Computed properties of Ba2Ag2SnAs (P-6m2)

Ba2Ag2SnAs was derived from Ba2Au2SnAs (P-6m2) by replacing Au by Ag.

Our DFT code relaxed the cell in r2SCAN, with our DFT code's soft PAW datasets, plane waves to 500 eV, Gaussian smearing of 0.1 eV. A copy was also relaxed with PBEsol (our DFT code).

Computing times, on virtual CPUs of a shared AMD EPYC server
Method | k-points | One run
r2SCAN (our DFT code) | 9×9×4 | 69 s on 1 CPU
PBEsol (our DFT code) | 9×9×4 | 34 s on 1 CPU
rMS-RPBEl (VASP) | 9×9×4 | not given
TPSS (VASP) | 9×9×4 | not given
HSE06 (our DFT code) | 7×7×3 | 51 s on 4 CPUs
One run is the wall time to compute the 6-atom cell from scratch, at fixed geometry with those k-points, plus any analysis of its bands, orbitals and charges, which differs between methods.

The plasma energy is the unscreened one, from the bands' slopes on the Fermi surface, which was sampled on a fine grid of its own, and not on the k-mesh. It is not the plasmon's energy, which is shifted by transitions between bands. Among metals that have been measured, Drude fits to optical data mostly come within 10% of such values for simple and noble metals. They are up to about 40% lower for transition metals and their compounds, and lower still for strongly correlated ones. The mean over directions is a root mean square, and can be far from the value in any one direction: here the values in the basal plane and along c differ more than tenfold. In so anisotropic a metal, the value for the direction that conducts least is rough, and can be off twofold or more. The resistivity is only the part that phonons cause in a perfect, ordered crystal, by the Boltzmann equation with harmonic phonons and no thermal expansion. In tests, half of 74 compounds measured 1.1 to 2 times r2SCAN's value, or 1.2 to 2.1 times PBEsol's, in part from their defects. A quarter measured more, carbides often several times as much, and a few about a third less than was computed. The mean over directions is the inverse of the mean conductivity, and is near a polycrystal's value.

The crystal is hexagonal (P-6m2). Its primitive cell in JSON:
{"lattice_angstrom": [[4.6938, 0.0, 0.0], [-2.3469, 4.065, 0.0], [0.0, 0.0, 9.584]], "species": ["As", "Sn", "Ba", "Ba", "Ag", "Ag"], "fractional": [[0.6667, 0.3333, 0.0], [0.3333, 0.6667, 0.5], [0.0, 0.0, 0.2326], [0.0, 0.0, 0.7674], [0.3333, 0.6667, 0.0], [0.6667, 0.3333, 0.5]]}

Method | Formation energy (eV/atom) | Volume per atom (Å³) | Resistivity from phonons at 300 K (mean over directions), in μΩ cm | Drude plasma energy (mean over directions), in eV
r2SCAN | −0.733 | 30.48 | 51.9 | 2.97
PBEsol | −0.635 | 29.15 | 64.6 | 2.92

It has no band gap in r2SCAN. It has none in HSE06 either.

At 0 K, r2SCAN finds no imaginary vibration in a supercell of 108 atoms.